Orthorhombic BeZn3S4 from first principles

BeZn3S4 was derived from MgZn3S4 (Amm2; itself made from ZnS by substitution) by replacing Mg by Be.

Our DFT code relaxed the cell in r2SCAN, with our DFT code's soft PAW datasets, plane waves to 500 eV, Gaussian smearing of 0.02 eV. That geometry also served for the hybrid HSE06 (VASP). A copy was also relaxed with PBEsol (our DFT code) and the machine-learned potential SevenNet-0.

Computing times, on virtual CPUs of a shared AMD EPYC server
Method | k-points | One run
r2SCAN (our DFT code) | 7×4×4 | 25 s on 1 CPU
PBEsol (our DFT code) | 7×4×4 | 19 s on 1 CPU
r2SCAN+D3(BJ) (our DFT code) | 7×4×4 | 74 s on 1 CPU
r2SCAN-L (VASP) | 7×4×4 | not given
HSE06 (VASP) | 4×2×2 | not given
DD-r2SCANH (VASP) | 4×2×2 | not given
HSE06+BSE (VASP) | 7×4×4 | not given
SevenNet-0 | n/a | under 1 s on 1 CPU
One run is the wall time to compute the 8-atom cell from scratch, at fixed geometry with those k-points, plus any analysis of its bands, orbitals and charges, which differs between methods. One run of DD-r2SCANH (VASP) leaves out the run for its permittivity. The time of a method with +BSE in its name includes its semilocal bands and screening, but not the run whose gap it borrows.

The formation energy's elemental references include the S8 molecule.

The crystal is orthorhombic (Amm2). Its primitive cell in POSCAR format:
BeZn3S4
1.0
3.7177 0 0
0 3.72 5.276
0 -3.72 5.276
Be S Zn
1 4 3
Direct
0.5 0.501 0.501
0 0.3875 0.3875
0.5 0.8537 0.3819
0 0.875 0.875
0.5 0.3819 0.8537
0 0.4979 0.0018
0.5 0.0012 0.0012
0 0.0018 0.4979

Be has 4 S at 2.14 to 2.21 Å; Zn has 4 S at 2.29 to 2.35 Å.

Property | r2SCAN | HSE06 | PBEsol | SevenNet-0
Band gap (eV) | 3.24 | 3.90 | 2.61 | n/a
Formation energy (eV/atom) | −1.028 | n/a | −0.871 | −0.846
Volume per atom (Å³) | 18.24 | n/a | 17.90 | 18.75
Mean static permittivity | 8.3 | n/a | 8.7 | n/a
Bulk modulus (GPa) | n/a | n/a | 82 | 75
Harmonic-mean electron mass (m_e) | 0.240 | n/a | 0.216 | n/a
Harmonic-mean hole mass (m_e) | 0.48 | n/a | 0.44 | n/a
Mean electronic permittivity | 5.31 | n/a | 5.90 | n/a
Shear modulus (GPa) | n/a | n/a | 39 | 34

In r2SCAN the gap is direct; the valence edge is mainly S p; the conduction edge is mainly Zn s and S s. Excitons were added by the Bethe-Salpeter equation (HSE06+BSE, in VASP), on r2SCAN bands moved rigidly to the gap of HSE06. The equation's k-mesh and limited bands can put its refractive index 5% off, or 10% near the absorption edge. HSE06's gap is often 1 to 3 eV too narrow in a wide-gap crystal, and about 1 eV in a thin film, which puts the excitons too low by as much, and an index up to 15% too high. In HSE06+BSE, the mean refractive index at 589 nm is 2.56.

At 0 K, r2SCAN finds no imaginary vibration at the zone centre.